Crystal record: Y2Sc4AlInN8 (P-1)

Y2Sc4AlInN8 was built from YSc2InN4 (C2/m; itself made from ScN by substitution) by replacing 50% of the In by Al in an ordered pattern.

The geometry is from PBE (Quantum ESPRESSO, 50 Ry cutoff) under symmetry constraints. Single-point runs followed with LAK (VASP). Values from the machine-learned potential MACE-MPA-0 follow a separate relaxation.

Computing times, on virtual CPUs of a shared server
Method | k-points | One run
PBE (Quantum ESPRESSO) | 5×4×5 | 5.4 min on 8 CPUs
LAK (VASP) | 5×4×5 | not given
MACE-MPA-0 | n/a | under 1 s on 1 CPU
One run is the wall time to compute the 16-atom cell from scratch, at fixed geometry with those k-points, plus any analysis of its bands, orbitals and charges, which differs between methods.

The crystal is triclinic, P-1 (No. 2), with a = 5.629 Å, b = 6.508 Å, c = 6.510 Å, α = 119.9°, β = 90.6°, γ = 106.2°. Its sites are N 2i (0.246, 0.273, 0.384), 2i (0.745, 0.256, 0.143), 2i (0.259, 0.749, 0.384), 2i (0.273, 0.256, 0.876); Sc 2i (0.508, 0.005, 0.250), 2i (0.499, 0.498, 0.255); Y 1c (0, 1/2, 0), 1b (0, 0, 1/2); Al 1g (0, 1/2, 1/2); In 1a (0, 0, 0).

At 0 K, MACE-MPA-0 finds it unstable, with imaginary vibration at the zone centre (down to 122i cm⁻¹). Its PBE energy of mixing from YSc2InN4 and YSc2AlN4 in the C2/m structure is +9 meV/atom.

Band gap (eV): PBE gives 0.68, LAK gives 1.27
Formation energy (eV/atom): PBE gives −1.390, MACE-MPA-0 gives −1.434
Volume per atom (Å³): PBE gives 12.20, MACE-MPA-0 gives 12.15
Bulk modulus (GPa): MACE-MPA-0 gives 176
Harmonic-mean electron mass (m_e): PBE gives 0.353
Harmonic-mean hole mass (m_e): PBE gives 0.47

In PBE the gap is indirect; the valence edge is mainly N p; the conduction edge is mainly Sc d and Y d. Local-orbital LDA in the program SIESTA disagrees on the formation energy, giving −2.040 eV/atom.